Relaxed structures: NaLiSe2

In NaLiSe2, every Se atom was replaced by O or Te. Each began in the structure of NaLiSe2, and the atoms and the lattice relaxed within its symmetry.

NaLiTe2 (P63/mmc), unstable to distortion according to a learned potential, relaxed in LDA (VASP):
{"group": "P6_3/mmc", "cell": {"a": 4.69, "c": 11.022}, "sites": [["Li", "2a", 0, 0, 0], ["Na", "2c", "1/3", "2/3", 0.25], ["Te", "4f", "1/3", "2/3", 0.6192]]}

NaLiTe2 (P63/mmc), held on the lattice of NaLiSe2, relaxed in r2SCAN (our DFT code):
{"group": "P6_3/mmc", "cell": {"a": 4.487, "c": 10.226}, "sites": [["Li", "2a", 0, 0, 0], ["Na", "2c", "1/3", "2/3", 0.25], ["Te", "4f", "1/3", "2/3", 0.6146]]}

NaLiTe2 (P63/mmc), held on the lattice of NaLiSe2, relaxed in PBEsol (our DFT code):
{"group": "P6_3/mmc", "cell": {"a": 4.459, "c": 10.006}, "sites": [["Li", "2a", 0, 0, 0], ["Na", "2c", "1/3", "2/3", 0.25], ["Te", "4f", "1/3", "2/3", 0.6114]]}
